Computed properties of TaAsP (P2/c)

TaAsP was derived from TaAs2 (C2/m) by making a 2 + 2 superlattice of As and P (010) planes.

Method
The geometry is from PBE (GPAW, 450 eV cutoff) under symmetry constraints. Values from the machine-learned potential PET-OMAD-S follow a separate relaxation.

Computing times, on virtual CPUs of a shared server
Method | k-points | One run
PBE (GPAW) | 3×3×3 | 5.5 min on 4 CPUs
PET-OMAD-S | n/a | 1.1 s on 1 CPU
One run is the wall time to compute the 24-atom cell from scratch, at fixed geometry with those k-points, plus any analysis of its bands, orbitals and charges, which differs between methods.

The formation energy's elemental references include orthorhombic P.

Properties
Method | Formation energy (eV/atom) | Volume per atom (Å³) | Bulk modulus (GPa)
PBE | −0.572 | 17.21 | n/a
PET-OMAD-S | −0.633 | 16.63 | 148

It has no band gap in PBE.

Stability
At 0 K, PET-OMAD-S finds no imaginary vibration in a supercell of 48 atoms.

Structure
Monoclinic, P2/c (No. 13), with a = 7.693 Å, b = 6.730 Å, c = 9.173 Å, β = 119.6°
P 4g (0.475, 0.377, 0.117), 4g (0.102, 0.624, 0.155)
As 4g (0.472, 0.127, 0.609), 4g (0.108, 0.127, 0.156)
Ta 4g (0.199, 0.384, 0.410), 4g (0.196, 0.134, 0.908)